Relaxed structures: BaMn2Sn2

In BaMn2Sn2, every Ba atom was replaced by Ca or Sr. Each began in the structure of BaMn2Sn2, and the atoms and the lattice relaxed within its symmetry.

BaMn2Sn2 (I4/mmm), spin-polarized, relaxed in SCAN+rVV10 (VASP):
{"group": "I4/mmm", "cell": {"a": 4.707, "c": 11.674}, "sites": [["Ba", "2a", 0, 0, 0], ["Mn", "4d", 0, 0.5, 0.25], ["Sn", "4e", 0, 0, 0.3735]]}

BaMn2Sn2 (I4/mmm), spin-polarized, relaxed in LDA (SIESTA):
{"group": "I4/mmm", "cell": {"a": 4.537, "c": 11.397}, "sites": [["Ba", "2a", 0, 0, 0], ["Mn", "4d", 0, 0.5, 0.25], ["Sn", "4e", 0, 0, 0.3684]]}

CaMn2Sn2 (I4/mmm), spin-polarized, relaxed in r2SCAN (VASP):
{"group": "I4/mmm", "cell": {"a": 4.473, "c": 11.861}, "sites": [["Ca", "2a", 0, 0, 0], ["Mn", "4d", 0, 0.5, 0.25], ["Sn", "4e", 0, 0, 0.3809]]}

CaMn2Sn2 (I4/mmm), spin-polarized, relaxed in SCAN+rVV10 (VASP):
{"group": "I4/mmm", "cell": {"a": 4.424, "c": 11.74}, "sites": [["Ca", "2a", 0, 0, 0], ["Mn", "4d", 0, 0.5, 0.25], ["Sn", "4e", 0, 0, 0.3804]]}

CaMn2Sn2 (I4/mmm), spin-polarized, relaxed in HSE06 (our DFT code):
{"group": "I4/mmm", "cell": {"a": 4.544, "c": 12.028}, "sites": [["Ca", "2a", 0, 0, 0], ["Mn", "4d", 0, 0.5, 0.25], ["Sn", "4e", 0, 0, 0.3831]]}

CaMn2Sn2 (I4/mmm), spin-polarized, relaxed in LDA (SIESTA):
{"group": "I4/mmm", "cell": {"a": 4.226, "c": 11.565}, "sites": [["Ca", "2a", 0, 0, 0], ["Mn", "4d", 0, 0.5, 0.25], ["Sn", "4e", 0, 0, 0.3791]]}

SrMn2Sn2 (I4/mmm), spin-polarized, relaxed in r2SCAN (VASP):
{"group": "I4/mmm", "cell": {"a": 4.603, "c": 11.817}, "sites": [["Mn", "4d", 0, 0.5, 0.25], ["Sn", "4e", 0, 0, 0.3774], ["Sr", "2a", 0, 0, 0]]}

SrMn2Sn2 (I4/mmm), spin-polarized, relaxed in SCAN+rVV10 (VASP):
{"group": "I4/mmm", "cell": {"a": 4.551, "c": 11.704}, "sites": [["Mn", "4d", 0, 0.5, 0.25], ["Sn", "4e", 0, 0, 0.3771], ["Sr", "2a", 0, 0, 0]]}

SrMn2Sn2 (I4/mmm), spin-polarized, relaxed in HSE06 (our DFT code):
{"group": "I4/mmm", "cell": {"a": 4.659, "c": 11.989}, "sites": [["Mn", "4d", 0, 0.5, 0.25], ["Sn", "4e", 0, 0, 0.3804], ["Sr", "2a", 0, 0, 0]]}

SrMn2Sn2 (I4/mmm), spin-polarized, relaxed in LDA (SIESTA):
{"group": "I4/mmm", "cell": {"a": 4.375, "c": 11.468}, "sites": [["Mn", "4d", 0, 0.5, 0.25], ["Sn", "4e", 0, 0, 0.3742], ["Sr", "2a", 0, 0, 0]]}

CaMn2Sn2 (I4/mmm), held on the lattice of BaMn2Sn2, spin-polarized, relaxed in PBEsol (our DFT code):
{"group": "I4/mmm", "cell": {"a": 4.605, "c": 11.497}, "sites": [["Ca", "2a", 0, 0, 0], ["Mn", "4d", 0, 0.5, 0.25], ["Sn", "4e", 0, 0, 0.3735]]}

CaMn2Sn2 (I4/mmm), held on the lattice of BaMn2Sn2, spin-polarized, relaxed in r2SCAN (VASP):
{"group": "I4/mmm", "cell": {"a": 4.752, "c": 11.771}, "sites": [["Ca", "2a", 0, 0, 0], ["Mn", "4d", 0, 0.5, 0.25], ["Sn", "4e", 0, 0, 0.3767]]}

CaMn2Sn2 (I4/mmm), held on the lattice of BaMn2Sn2, spin-polarized, relaxed in SCAN+rVV10 (VASP):
{"group": "I4/mmm", "cell": {"a": 4.707, "c": 11.673}, "sites": [["Ca", "2a", 0, 0, 0], ["Mn", "4d", 0, 0.5, 0.25], ["Sn", "4e", 0, 0, 0.3759]]}

CaMn2Sn2 (I4/mmm), held on the lattice of BaMn2Sn2, spin-polarized, relaxed in HSE06 (our DFT code):
{"group": "I4/mmm", "cell": {"a": 4.796, "c": 11.926}, "sites": [["Ca", "2a", 0, 0, 0], ["Mn", "4d", 0, 0.5, 0.25], ["Sn", "4e", 0, 0, 0.3795]]}

CaMn2Sn2 (I4/mmm), held on the lattice of BaMn2Sn2, spin-polarized, relaxed in LDA (SIESTA):
{"group": "I4/mmm", "cell": {"a": 4.537, "c": 11.398}, "sites": [["Ca", "2a", 0, 0, 0], ["Mn", "4d", 0, 0.5, 0.25], ["Sn", "4e", 0, 0, 0.3728]]}
